Li4NbAg3O8 (C2/m)

This crystal was modelled from Li4NbCu3O8 (C2/m) by replacing Cu by Ag.

Method
Our DFT code relaxed the cell in PBEsol, with our DFT code's soft PAW datasets, plane waves to 420 eV, Gaussian smearing of 0.1 eV.

Computing times, on virtual CPUs of a shared Intel Xeon (Granite Rapids) server
Method | k-points | One run
PBEsol (our DFT code) | 7×7×7 | 3.6 min on 1 CPU
r2SCAN (our DFT code) | 7×7×7 | 3.2 min on 2 CPUs
HSE06 (our DFT code) | 4×4×4 | 4.5 min on 4 CPUs
One run is the wall time to compute the 16-atom cell from scratch, at fixed geometry with those k-points, plus any analysis of its bands, orbitals and charges, which differs between methods.

The cell's proportions changed by 50% as it relaxed. A machine-learned potential finds that this structure, once disturbed, distorts and gains at least 32 meV per atom. The density of states is a broadened average over interpolated bands, and can be 20% or more from the value at the Fermi level itself.

Structure
The crystal is monoclinic (C2/m). Its primitive cell in extended XYZ format, in Å:
16
Lattice="-5.9833 0.2889 1.0236 -3.126 -5.11 1.0236 1.6206 0.8577 5.0728" pbc="T T T"
Li -3.744 -1.982 3.56
Li -2.992 0.144 0.512
Li 0.81 0.429 2.536
Li -1.563 -2.555 0.512
O -1.932 -1.022 4.317
O -2.77 -3.402 1.964
O -6.301 -3.335 5.589
O -5.557 -2.941 2.803
O -4.371 -0.377 1.964
O -4.719 -0.561 5.156
O -1.188 -0.629 1.531
O -3.118 -3.586 5.156
Ag -0.753 -2.126 3.048
Ag -4.555 -2.411 1.024
Ag -2.181 0.573 3.048
Nb 0 0 0

Properties
Property | PBEsol
Formation energy (eV/atom) | −1.320
Volume per atom (Å³) | 10.70
Density of states within 0.4 eV of E_F (states/eV per atom) | 0.31

It has no band gap in PBEsol, and the states at the Fermi level are mainly O p and Ag d. Local-orbital revPBE in the program SIESTA disagrees on the volume per atom, giving 11.75 Å³. The machine-learned potential SevenNet-l3i5 has no result, as it relaxes the crystal to another structure.